Relaxed structures: Cr5Te8

In Cr5Te8, a fraction x of the Te atoms was replaced by S. Every composition used one cell of 13 atoms with 8 of these sites, and the atoms and the lattice relaxed.

Cr5Te8 (C2/m), spin-polarized, relaxed in PBEsol (Quantum ESPRESSO):
{"group": "C2/m", "cell": {"a": 11.891, "b": 7.768, "c": 8.914, "beta": 131.17}, "sites": [["Cr", "2a", 0, 0, 0], ["Cr", "4h", 0, 0.269, 0.5], ["Cr", "4i", 0.2346, 0.5, 0.9867], ["Te", "4i", 0.0324, 0, 0.3313], ["Te", "4i", 0.0537, 0.5, 0.3345], ["Te", "8j", 0.2088, 0.2496, 0.1706]]}
